PtCoNi2Si4 (Pm)

PtCoNi2Si4 was derived from PtPdNi2Si4 (Pm; itself made from PtSi by substitution) by replacing Pd by Co.

Method
Structure relaxed by PBEsol in the program VASP. Relaxed separately: the machine-learned potential PET-OMat-S.

Computing times, on virtual CPUs of a shared server
Method | k-points | One run
PBEsol (VASP) | 7×10×6 | 2.5 min on 2 CPUs
r2SCAN (VASP) | 7×10×6 | 6.1 min on 4 CPUs
PET-OMat-S | n/a | under 1 s on 1 CPU
One run is the wall time to compute the 8-atom cell from scratch, at fixed geometry with those k-points, plus any analysis of its bands, orbitals and charges, which differs between methods.

The density of states is a broadened average over interpolated bands, and can be 20% or more from the value at the Fermi level itself. The properties listed below are for a state with no moment on Co or Ni.

Structure
The crystal is monoclinic (Pm). Its primitive cell in fractional coordinates:
a, b, c = 5.194, 3.364, 5.72 Å; α, β, γ = 90°, 90.33°, 90°
Si 0.6902 0 0.0884
Si 0.3027 0.5 0.9291
Si 0.1703 0 0.4098
Si 0.8398 0.5 0.5792
Ni 0.4957 0.5 0.3027
Ni 0.9885 0.5 0.1923
Co 0.0061 0 0.8104
Pt 0.5067 0 0.6881

Properties
Method | Formation energy (eV/atom) | Volume per atom (Å³) | Bulk modulus (GPa) | Density of states at E_F (states/eV per atom)
PBEsol | −0.647 | 12.49 | n/a | 0.28
PET-OMat-S | −0.539 | 12.85 | 175 | n/a

It has no band gap in PBEsol, and the states at the Fermi level are mainly Ni d and Co d. Local-orbital vdW-DF2 in the program SIESTA disagrees on the formation energy, giving −0.280 eV/atom.

Stability
At 0 K, PET-OMat-S finds no imaginary vibration in a supercell of 32 atoms.